Relaxed structures: Mn2CoSn

The amount of Fe in Mn2CoSn was varied, by putting it in place of one Sn atom in cells of 32 and 16 atoms. In each cell the atoms and the lattice relaxed.

Fe substituting for Sn in Mn2CoSn (F-43m), 12.5% Fe, spin-polarized, relaxed in PBEsol (doubtful):
{"group": "F-43m", "cell": {"a": 11.76}, "sites": [["Co", "16e", 0.1216, 0.1216, 0.8784], ["Co", "16e", 0.1235, 0.1235, 0.3765], ["Fe", "4a", 0, 0, 0], ["Mn", "4c", 0.25, 0.25, 0.25], ["Mn", "4d", 0.25, 0.25, 0.75], ["Mn", "16e", 0.1125, 0.1125, 0.1125], ["Mn", "16e", 0.1255, 0.1255, 0.6255], ["Mn", "24f", 0, 0, 0.2471], ["Sn", "4b", 0, 0, 0.5], ["Sn", "24g", 0.0041, 0.25, 0.25]]}

Fe substituting for Sn in Mn2CoSn (F-43m), 12.5% Fe, spin-polarized, relaxed in r2SCAN (doubtful):
{"group": "F-43m", "cell": {"a": 12.365}, "sites": [["Co", "16e", 0.1172, 0.1172, 0.8828], ["Co", "16e", 0.1237, 0.1237, 0.3763], ["Fe", "4a", 0, 0, 0], ["Mn", "4c", 0.25, 0.25, 0.25], ["Mn", "4d", 0.25, 0.25, 0.75], ["Mn", "16e", 0.1177, 0.1177, 0.1177], ["Mn", "16e", 0.1252, 0.1252, 0.6252], ["Mn", "24f", 0, 0, 0.2515], ["Sn", "4b", 0, 0, 0.5], ["Sn", "24g", 0.0032, 0.25, 0.25]]}

Fe substituting for Sn in Mn2CoSn (F-43m), 12.5% Fe, spin-polarized, relaxed in HSE06 (doubtful):
{"group": "F-43m", "cell": {"a": 12.657}, "sites": [["Co", "16e", 0.1118, 0.1118, 0.8882], ["Co", "16e", 0.1226, 0.1226, 0.3774], ["Fe", "4a", 0, 0, 0], ["Mn", "4c", 0.25, 0.25, 0.25], ["Mn", "4d", 0.25, 0.25, 0.75], ["Mn", "16e", 0.1146, 0.1146, 0.1146], ["Mn", "16e", 0.1273, 0.1273, 0.6273], ["Mn", "24f", 0, 0, 0.2605], ["Sn", "4b", 0, 0, 0.5], ["Sn", "24g", 0.0073, 0.25, 0.25]]}

Fe substituting for Sn in Mn2CoSn (F-43m), 25% Fe, spin-polarized, relaxed in PBEsol:
{"group": "P-43m", "cell": {"a": 5.835}, "sites": [["Co", "4e", 0.2399, 0.2399, 0.2399], ["Fe", "1a", 0, 0, 0], ["Mn", "1b", 0.5, 0.5, 0.5], ["Mn", "3d", 0, 0, 0.5], ["Mn", "4e", 0.2294, 0.2294, 0.7706], ["Sn", "3c", 0, 0.5, 0.5]]}

Fe substituting for Sn in Mn2CoSn (F-43m), 25% Fe, spin-polarized, relaxed in r2SCAN (doubtful):
{"group": "P-43m", "cell": {"a": 6.159}, "sites": [["Co", "4e", 0.2326, 0.2326, 0.2326], ["Fe", "1a", 0, 0, 0], ["Mn", "1b", 0.5, 0.5, 0.5], ["Mn", "3d", 0, 0, 0.5], ["Mn", "4e", 0.2365, 0.2365, 0.7635], ["Sn", "3c", 0, 0.5, 0.5]]}

Fe substituting for Sn in Mn2CoSn (F-43m), 25% Fe, spin-polarized, relaxed in HSE06 (doubtful):
{"group": "P-43m", "cell": {"a": 6.433}, "sites": [["Co", "4e", 0.2176, 0.2176, 0.2176], ["Fe", "1a", 0, 0, 0], ["Mn", "1b", 0.5, 0.5, 0.5], ["Mn", "3d", 0, 0, 0.5], ["Mn", "4e", 0.2324, 0.2324, 0.7676], ["Sn", "3c", 0, 0.5, 0.5]]}
